Relaxed structures: SnSi2CGe2

The amount of Bi in SnSi2CGe2 was varied, by putting it in place of one Sn atom (next to 2 C) in cells of 36 and 24 atoms. In each cell the atoms and the lattice relaxed.

SnSi2CGe2 (Cm), relaxed in PBEsol:
{"group": "Cm", "cell": {"a": 16.649, "b": 3.716, "c": 7.585, "beta": 103.02}, "sites": [["C", "2a", 0.4104, 0.5, 0.174], ["C", "2a", 0.423, 0.5, 0.7402], ["Ge", "2a", 0.0687, 0.5, 0.0449], ["Ge", "2a", 0.0939, 0.5, 0.5411], ["Ge", "2a", 0.2471, 0, 0.8974], ["Ge", "2a", 0.2626, 0, 0.3567], ["Si", "2a", 0.16, 0.5, 0.8482], ["Si", "2a", 0.1724, 0.5, 0.319], ["Si", "2a", 0.3536, 0, 0.16], ["Si", "2a", 0.4791, 0.5, 0.9943], ["Sn", "2a", 0.3472, 0, 0.6866], ["Sn", "2a", 0.482, 0.5, 0.4876]]}

Bi substituting for Sn (next to 2 C) in SnSi2CGe2 (Cm), 16.7% Bi, relaxed in r2SCAN:
36
Lattice="-1.7264 -3.7988 7.3863 -8.294 1.8992 -0.0222 1.7258 -7.5989 -7.3871" pbc="T T T"
C -0.05 -7.594 -6.085
Ge -2.851 -5.694 -4.761
Sn 0.655 -7.585 -3.787
Ge -5.989 -7.602 -3.413
Ge -5.97 -3.794 -3.409
Bi -2.048 -9.497 -2.359
Sn -1.997 -5.673 -2.319
Sn -1.987 -1.927 -2.32
C -0.798 -7.541 -1.918
C -0.82 -3.802 -1.924
Si -5.368 -7.575 -1.156
Si -5.365 -0.019 -1.158
Si -5.35 -3.804 -1.15
Ge -4.018 -5.697 -0.758
Ge -4.02 -1.905 -0.769
Ge -4.1 -9.496 -0.673
Si -0.325 -7.593 -0.019
Si -0.322 -3.806 -0.037
Si -0.316 0.001 -0.026
Ge -7.229 -7.594 0.304
Ge -7.226 -3.802 0.288
Ge -7.235 -0.004 0.292
Si -2.692 -9.495 1.204
Si -2.711 -5.704 1.192
Si -2.679 -1.901 1.173
C -1.783 -7.596 1.31
C -1.781 -3.808 1.298
Si -6.01 -3.832 2.344
Si -6.014 0.029 2.345
Si -5.994 -7.597 2.354
Ge -4.631 -1.901 2.475
Ge -4.575 -5.705 2.634
Sn -1.081 -7.601 3.613
Sn -1.08 -3.804 3.585
Ge -7.708 -3.796 3.97
C -2.521 -3.855 5.465

Bi substituting for Sn (next to 2 C) in SnSi2CGe2 (Cm), 16.7% Bi, relaxed in PBEsol:
36
Lattice="-1.7398 -3.7325 7.4261 -8.3177 1.8669 -0.0124 1.7392 -7.4716 -7.4296" pbc="T T T"
C -0.035 -7.47 -6.146
Ge -2.809 -5.602 -4.771
Sn 0.598 -7.466 -3.808
Ge -5.963 -7.483 -3.433
Ge -5.952 -3.731 -3.427
Bi -2.095 -9.335 -2.36
Sn -2.004 -5.583 -2.309
Sn -2.006 -1.89 -2.315
C -0.81 -7.434 -1.905
C -0.816 -3.736 -1.925
Si -5.404 -7.448 -1.153
Si -5.402 -0.018 -1.156
Si -5.388 -3.745 -1.149
Ge -4.026 -5.604 -0.742
Ge -4.039 -1.874 -0.744
Ge -4.12 -9.336 -0.621
Si -0.347 -7.472 -0.021
Si -0.335 -3.742 -0.049
Si -0.338 0.007 -0.033
Ge -7.25 -7.466 0.324
Ge -7.253 -3.742 0.299
Ge -7.261 0 0.304
Si -2.664 -9.338 1.221
Si -2.687 -5.605 1.193
Si -2.643 -1.868 1.168
C -1.784 -7.468 1.299
C -1.78 -3.741 1.264
Si -6.014 -3.766 2.341
Si -6.015 0.031 2.344
Si -5.993 -7.47 2.36
Ge -4.598 -1.868 2.468
Ge -4.549 -5.606 2.649
Sn -1.139 -7.462 3.625
Sn -1.166 -3.729 3.596
Ge -7.7 -3.71 3.991
C -2.554 -3.77 5.515

Bi substituting for Sn (next to 2 C) in SnSi2CGe2 (Cm), 25% Bi, relaxed in r2SCAN:
24
Lattice="-0.0006 7.6002 0.0001 -1.7308 0.0003 7.4181 8.3013 -1.9008 0.019" pbc="T T T"
Ge 1.06 1.911 0.318
Ge 1.066 5.689 0.318
Si 5.643 0.001 1.215
Si 5.597 3.8 1.212
C 6.521 1.906 1.32
C 6.53 5.693 1.324
Si 2.284 1.931 2.374
Si 2.291 5.669 2.375
Ge 3.671 0.001 2.499
Ge 3.738 3.798 2.663
Sn 7.216 1.9 3.636
Sn 7.218 5.697 3.635
Ge 0.592 1.897 4.017
Ge 0.593 5.701 4.011
Bi 4.515 -0.003 5.08
Sn 4.574 3.801 5.11
C 5.774 1.953 5.519
C 5.784 5.646 5.522
Si 1.2 1.926 6.282
Si 1.2 5.676 6.278
Ge 2.559 3.802 6.678
Ge 2.453 0 6.783
Si 6.238 1.905 7.409
Si 6.258 5.694 7.418

Bi substituting for Sn (next to 2 C) in SnSi2CGe2 (Cm), 25% Bi, relaxed in PBEsol:
24
Lattice="-0.001 7.4758 0.0014 -1.7363 0.0016 7.436 8.3351 -1.8701 0.0204" pbc="T T T"
Ge 1.059 1.883 0.326
Ge 1.063 5.592 0.316
Si 5.719 -0.002 1.22
Si 5.654 3.739 1.215
C 6.551 1.874 1.303
C 6.565 5.602 1.307
Si 2.319 1.904 2.358
Si 2.314 5.572 2.356
Ge 3.727 -0.003 2.482
Ge 3.794 3.74 2.677
Sn 7.19 1.86 3.645
Sn 7.186 5.616 3.643
Ge 0.644 1.864 4.023
Ge 0.625 5.616 4.009
Bi 4.49 -0.003 5.109
Sn 4.588 3.74 5.139
C 5.785 1.904 5.544
C 5.797 5.571 5.552
Si 1.188 1.899 6.307
Si 1.184 5.579 6.291
Ge 2.575 3.742 6.715
Ge 2.443 -0.002 6.861
Si 6.244 1.872 7.422
Si 6.272 5.605 7.433
